Relaxed structures: Sr2SnGeF8

In Sr2SnGeF8, every Sr atom was replaced by Ca or Pb. Each began in the structure of Sr2SnGeF8, and the atoms and the lattice relaxed within its symmetry.

Ca2SnGeF8 (P4mm), held on the lattice of Sr2SnGeF8, relaxed in r2SCAN+rVV10:
{"group": "P4mm", "cell": {"a": 4.178, "c": 10.128}, "sites": [["Ca", "1a", 0, 0, 0.6042], ["Ca", "1b", 0.5, 0.5, 0.3922], ["F", "1a", 0, 0, 0.3435], ["F", "1b", 0.5, 0.5, 0.652], ["F", "2c", 0, 0.5, 0.2134], ["F", "2c", 0, 0.5, 0.4968], ["F", "2c", 0, 0.5, 0.7838], ["Ge", "1a", 0, 0, 0.1617], ["Sn", "1b", 0.5, 0.5, 0.8584]]}

Ca2SnGeF8 (P4mm), held on the lattice of Sr2SnGeF8, relaxed in rVV10:
{"group": "P4mm", "cell": {"a": 4.279, "c": 10.098}, "sites": [["Ca", "1a", 0, 0, 0.602], ["Ca", "1b", 0.5, 0.5, 0.3968], ["F", "1a", 0, 0, 0.3466], ["F", "1b", 0.5, 0.5, 0.6492], ["F", "2c", 0, 0.5, 0.208], ["F", "2c", 0, 0.5, 0.4971], ["F", "2c", 0, 0.5, 0.7872], ["Ge", "1a", 0, 0, 0.1596], ["Sn", "1b", 0.5, 0.5, 0.8611]]}
